Relaxed structures: InGa2AlAs4

Biaxial strain was applied to InGa2AlAs4 in the (001) plane. Positive strain is tensile. Indices refer to the conventional cell of the ordered crystal (Pmm2). On the tetragonal axes of the simpler crystal in which Al and Ga aren't told apart, (001) is of the type {001}. The atoms and the rest of the lattice relaxed, so that the only stress is the imposed one.

InGa2AlAs4 (Pmm2), relaxed in r2SCAN+D3(BJ):
{"group": "Pmm2", "cell": {"a": 4.059, "b": 4.064, "c": 11.533}, "sites": [["Al", "1a", 0, 0, 0.4909], ["As", "1b", 0, 0.5, 0.1296], ["As", "1b", 0, 0.5, 0.6092], ["As", "1c", 0.5, 0, 0.3707], ["As", "1c", 0.5, 0, 0.8901], ["Ga", "1a", 0, 0, 0.0094], ["Ga", "1d", 0.5, 0.5, 0.25], ["In", "1d", 0.5, 0.5, 0.75]]}

InGa2AlAs4 (Pmm2), -1.6% biaxial strain in the (001) plane, relaxed in HSE06:
{"group": "Pmm2", "cell": {"a": 4.02, "b": 4.024, "c": 11.779}, "sites": [["Al", "1a", 0, 0, 0.4914], ["As", "1b", 0, 0.5, 0.1294], ["As", "1b", 0, 0.5, 0.61], ["As", "1c", 0.5, 0, 0.371], ["As", "1c", 0.5, 0, 0.8893], ["Ga", "1a", 0, 0, 0.0089], ["Ga", "1d", 0.5, 0.5, 0.2501], ["In", "1d", 0.5, 0.5, 0.7499]]}

InGa2AlAs4 (Pmm2), -1.6% biaxial strain in the (001) plane, relaxed in PBEsol:
{"group": "Pmm2", "cell": {"a": 4.008, "b": 4.013, "c": 11.735}, "sites": [["Al", "1a", 0, 0, 0.4912], ["As", "1b", 0, 0.5, 0.1294], ["As", "1b", 0, 0.5, 0.6101], ["As", "1c", 0.5, 0, 0.3703], ["As", "1c", 0.5, 0, 0.8899], ["Ga", "1a", 0, 0, 0.0091], ["Ga", "1d", 0.5, 0.5, 0.2498], ["In", "1d", 0.5, 0.5, 0.7503]]}

InGa2AlAs4 (Pmm2), -1.6% biaxial strain in the (001) plane, relaxed in r2SCAN:
{"group": "Pmm2", "cell": {"a": 4.014, "b": 4.018, "c": 11.759}, "sites": [["Al", "1a", 0, 0, 0.491], ["As", "1b", 0, 0.5, 0.1295], ["As", "1b", 0, 0.5, 0.6095], ["As", "1c", 0.5, 0, 0.3705], ["As", "1c", 0.5, 0, 0.8901], ["Ga", "1a", 0, 0, 0.0093], ["Ga", "1d", 0.5, 0.5, 0.2499], ["In", "1d", 0.5, 0.5, 0.7501]]}

InGa2AlAs4 (Pmm2), -1.6% biaxial strain in the (001) plane, relaxed in r2SCAN+D3(BJ):
{"group": "Pmm2", "cell": {"a": 3.994, "b": 3.999, "c": 11.708}, "sites": [["Al", "1a", 0, 0, 0.4909], ["As", "1b", 0, 0.5, 0.1296], ["As", "1b", 0, 0.5, 0.6094], ["As", "1c", 0.5, 0, 0.3704], ["As", "1c", 0.5, 0, 0.8902], ["Ga", "1a", 0, 0, 0.0094], ["Ga", "1d", 0.5, 0.5, 0.2499], ["In", "1d", 0.5, 0.5, 0.7502]]}

InGa2AlAs4 (Pmm2), -0.8% biaxial strain in the (001) plane, relaxed in HSE06:
{"group": "Pmm2", "cell": {"a": 4.053, "b": 4.056, "c": 11.695}, "sites": [["Al", "1a", 0, 0, 0.4914], ["As", "1b", 0, 0.5, 0.1294], ["As", "1b", 0, 0.5, 0.6099], ["As", "1c", 0.5, 0, 0.3711], ["As", "1c", 0.5, 0, 0.8893], ["Ga", "1a", 0, 0, 0.0089], ["Ga", "1d", 0.5, 0.5, 0.2502], ["In", "1d", 0.5, 0.5, 0.7499]]}

InGa2AlAs4 (Pmm2), -0.8% biaxial strain in the (001) plane, relaxed in PBEsol:
{"group": "Pmm2", "cell": {"a": 4.041, "b": 4.046, "c": 11.646}, "sites": [["Al", "1a", 0, 0, 0.4912], ["As", "1b", 0, 0.5, 0.1294], ["As", "1b", 0, 0.5, 0.61], ["As", "1c", 0.5, 0, 0.3704], ["As", "1c", 0.5, 0, 0.8899], ["Ga", "1a", 0, 0, 0.0092], ["Ga", "1d", 0.5, 0.5, 0.2498], ["In", "1d", 0.5, 0.5, 0.7502]]}

InGa2AlAs4 (Pmm2), -0.8% biaxial strain in the (001) plane, relaxed in r2SCAN:
{"group": "Pmm2", "cell": {"a": 4.046, "b": 4.051, "c": 11.674}, "sites": [["Al", "1a", 0, 0, 0.491], ["As", "1b", 0, 0.5, 0.1295], ["As", "1b", 0, 0.5, 0.6094], ["As", "1c", 0.5, 0, 0.3706], ["As", "1c", 0.5, 0, 0.8901], ["Ga", "1a", 0, 0, 0.0093], ["Ga", "1d", 0.5, 0.5, 0.2499], ["In", "1d", 0.5, 0.5, 0.7501]]}

InGa2AlAs4 (Pmm2), -0.8% biaxial strain in the (001) plane, relaxed in r2SCAN+D3(BJ):
{"group": "Pmm2", "cell": {"a": 4.027, "b": 4.031, "c": 11.622}, "sites": [["Al", "1a", 0, 0, 0.4909], ["As", "1b", 0, 0.5, 0.1296], ["As", "1b", 0, 0.5, 0.6093], ["As", "1c", 0.5, 0, 0.3705], ["As", "1c", 0.5, 0, 0.8902], ["Ga", "1a", 0, 0, 0.0094], ["Ga", "1d", 0.5, 0.5, 0.2499], ["In", "1d", 0.5, 0.5, 0.7501]]}

InGa2AlAs4 (Pmm2), +0.8% biaxial strain in the (001) plane, relaxed in HSE06:
{"group": "Pmm2", "cell": {"a": 4.118, "b": 4.122, "c": 11.523}, "sites": [["Al", "1a", 0, 0, 0.4914], ["As", "1b", 0, 0.5, 0.1295], ["As", "1b", 0, 0.5, 0.6097], ["As", "1c", 0.5, 0, 0.3714], ["As", "1c", 0.5, 0, 0.8892], ["Ga", "1a", 0, 0, 0.0089], ["Ga", "1d", 0.5, 0.5, 0.2503], ["In", "1d", 0.5, 0.5, 0.7497]]}

InGa2AlAs4 (Pmm2), +0.8% biaxial strain in the (001) plane, relaxed in PBEsol:
{"group": "Pmm2", "cell": {"a": 4.106, "b": 4.111, "c": 11.463}, "sites": [["Al", "1a", 0, 0, 0.4911], ["As", "1b", 0, 0.5, 0.1294], ["As", "1b", 0, 0.5, 0.6097], ["As", "1c", 0.5, 0, 0.3707], ["As", "1c", 0.5, 0, 0.8898], ["Ga", "1a", 0, 0, 0.0092], ["Ga", "1d", 0.5, 0.5, 0.25], ["In", "1d", 0.5, 0.5, 0.7501]]}

InGa2AlAs4 (Pmm2), +0.8% biaxial strain in the (001) plane, relaxed in r2SCAN:
{"group": "Pmm2", "cell": {"a": 4.112, "b": 4.116, "c": 11.501}, "sites": [["Al", "1a", 0, 0, 0.491], ["As", "1b", 0, 0.5, 0.1296], ["As", "1b", 0, 0.5, 0.6092], ["As", "1c", 0.5, 0, 0.3709], ["As", "1c", 0.5, 0, 0.8899], ["Ga", "1a", 0, 0, 0.0093], ["Ga", "1d", 0.5, 0.5, 0.2501], ["In", "1d", 0.5, 0.5, 0.75]]}

InGa2AlAs4 (Pmm2), +0.8% biaxial strain in the (001) plane, relaxed in r2SCAN+D3(BJ):
{"group": "Pmm2", "cell": {"a": 4.092, "b": 4.096, "c": 11.445}, "sites": [["Al", "1a", 0, 0, 0.4909], ["As", "1b", 0, 0.5, 0.1296], ["As", "1b", 0, 0.5, 0.6091], ["As", "1c", 0.5, 0, 0.3708], ["As", "1c", 0.5, 0, 0.8901], ["Ga", "1a", 0, 0, 0.0094], ["Ga", "1d", 0.5, 0.5, 0.2501], ["In", "1d", 0.5, 0.5, 0.75]]}

InGa2AlAs4 (Pmm2), +1.6% biaxial strain in the (001) plane, relaxed in HSE06:
{"group": "Pmm2", "cell": {"a": 4.151, "b": 4.154, "c": 11.436}, "sites": [["Al", "1a", 0, 0, 0.4914], ["As", "1b", 0, 0.5, 0.1295], ["As", "1b", 0, 0.5, 0.6095], ["As", "1c", 0.5, 0, 0.3715], ["As", "1c", 0.5, 0, 0.8891], ["Ga", "1a", 0, 0, 0.0089], ["Ga", "1d", 0.5, 0.5, 0.2504], ["In", "1d", 0.5, 0.5, 0.7496]]}

InGa2AlAs4 (Pmm2), +1.6% biaxial strain in the (001) plane, relaxed in PBEsol:
{"group": "Pmm2", "cell": {"a": 4.139, "b": 4.143, "c": 11.37}, "sites": [["Al", "1a", 0, 0, 0.4911], ["As", "1b", 0, 0.5, 0.1295], ["As", "1b", 0, 0.5, 0.6095], ["As", "1c", 0.5, 0, 0.3709], ["As", "1c", 0.5, 0, 0.8898], ["Ga", "1a", 0, 0, 0.0092], ["Ga", "1d", 0.5, 0.5, 0.2501], ["In", "1d", 0.5, 0.5, 0.75]]}

InGa2AlAs4 (Pmm2), +1.6% biaxial strain in the (001) plane, relaxed in r2SCAN:
{"group": "Pmm2", "cell": {"a": 4.144, "b": 4.149, "c": 11.412}, "sites": [["Al", "1a", 0, 0, 0.491], ["As", "1b", 0, 0.5, 0.1296], ["As", "1b", 0, 0.5, 0.6091], ["As", "1c", 0.5, 0, 0.3711], ["As", "1c", 0.5, 0, 0.8899], ["Ga", "1a", 0, 0, 0.0093], ["Ga", "1d", 0.5, 0.5, 0.2502], ["In", "1d", 0.5, 0.5, 0.7499]]}

InGa2AlAs4 (Pmm2), +1.6% biaxial strain in the (001) plane, relaxed in r2SCAN+D3(BJ):
{"group": "Pmm2", "cell": {"a": 4.124, "b": 4.129, "c": 11.354}, "sites": [["Al", "1a", 0, 0, 0.4909], ["As", "1b", 0, 0.5, 0.1297], ["As", "1b", 0, 0.5, 0.6089], ["As", "1c", 0.5, 0, 0.371], ["As", "1c", 0.5, 0, 0.89], ["Ga", "1a", 0, 0, 0.0094], ["Ga", "1d", 0.5, 0.5, 0.2501], ["In", "1d", 0.5, 0.5, 0.7499]]}

InGa2AlAs4 (Pmm2), +1.6% biaxial strain in the (001) plane, other dimensions held, relaxed in HSE06:
{"group": "Pmm2", "cell": {"a": 4.151, "b": 4.154, "c": 11.609}, "sites": [["Al", "1a", 0, 0, 0.4915], ["As", "1b", 0, 0.5, 0.1295], ["As", "1b", 0, 0.5, 0.6098], ["As", "1c", 0.5, 0, 0.3715], ["As", "1c", 0.5, 0, 0.8889], ["Ga", "1a", 0, 0, 0.0088], ["Ga", "1d", 0.5, 0.5, 0.2504], ["In", "1d", 0.5, 0.5, 0.7497]]}

InGa2AlAs4 (Pmm2), +1.6% biaxial strain in the (001) plane, other dimensions held, relaxed in PBEsol:
{"group": "Pmm2", "cell": {"a": 4.139, "b": 4.143, "c": 11.555}, "sites": [["Al", "1a", 0, 0, 0.4913], ["As", "1b", 0, 0.5, 0.1294], ["As", "1b", 0, 0.5, 0.6099], ["As", "1c", 0.5, 0, 0.3708], ["As", "1c", 0.5, 0, 0.8895], ["Ga", "1a", 0, 0, 0.0091], ["Ga", "1d", 0.5, 0.5, 0.25], ["In", "1d", 0.5, 0.5, 0.75]]}

InGa2AlAs4 (Pmm2), +1.6% biaxial strain in the (001) plane, other dimensions held, relaxed in r2SCAN:
{"group": "Pmm2", "cell": {"a": 4.144, "b": 4.149, "c": 11.588}, "sites": [["Al", "1a", 0, 0, 0.4911], ["As", "1b", 0, 0.5, 0.1296], ["As", "1b", 0, 0.5, 0.6094], ["As", "1c", 0.5, 0, 0.371], ["As", "1c", 0.5, 0, 0.8897], ["Ga", "1a", 0, 0, 0.0092], ["Ga", "1d", 0.5, 0.5, 0.2501], ["In", "1d", 0.5, 0.5, 0.7499]]}

InGa2AlAs4 (Pmm2), +1.6% biaxial strain in the (001) plane, other dimensions held, relaxed in r2SCAN+D3(BJ):
{"group": "Pmm2", "cell": {"a": 4.124, "b": 4.129, "c": 11.534}, "sites": [["Al", "1a", 0, 0, 0.491], ["As", "1b", 0, 0.5, 0.1296], ["As", "1b", 0, 0.5, 0.6092], ["As", "1c", 0.5, 0, 0.3709], ["As", "1c", 0.5, 0, 0.8899], ["Ga", "1a", 0, 0, 0.0093], ["Ga", "1d", 0.5, 0.5, 0.2501], ["In", "1d", 0.5, 0.5, 0.7499]]}
